Relaxed structures: RbCa2Nb3O10

In RbCa2Nb3O10, every Rb atom was replaced by Na or Cs. Each began in the structure of RbCa2Nb3O10, and the atoms and the lattice relaxed within its symmetry.

RbCa2Nb3O10 (P4/mmm), unstable to distortion according to a learned potential, relaxed in PBE:
{"group": "P4/mmm", "cell": {"a": 3.936, "c": 15.243}, "sites": [["Ca", "2h", 0.5, 0.5, 0.1493], ["Nb", "1a", 0, 0, 0], ["Nb", "2g", 0, 0, 0.2806], ["O", "2f", 0, 0.5, 0], ["O", "2g", 0, 0, 0.1285], ["O", "2g", 0, 0, 0.3973], ["O", "4i", 0, 0.5, 0.253], ["Rb", "1d", 0.5, 0.5, 0.5]]}
